Relaxed structures: BaCaTi2O6

In BaCaTi2O6, every Ti atom was replaced by Zr, Nb or Hf. Each began in the structure of BaCaTi2O6, and the atoms and the lattice relaxed within its symmetry.

BaCaNb2O6 (Pmmm), held on the lattice of BaCaTi2O6, relaxed in PBEsol (VASP):
{"group": "Pmmm", "cell": {"a": 3.887, "b": 5.568, "c": 5.62}, "sites": [["Ba", "1e", 0, 0.5, 0], ["Ca", "1c", 0, 0, 0.5], ["Nb", "1b", 0.5, 0, 0], ["Nb", "1h", 0.5, 0.5, 0.5], ["O", "1a", 0, 0, 0], ["O", "1g", 0, 0.5, 0.5], ["O", "4v", 0.5, 0.2425, 0.2575]]}
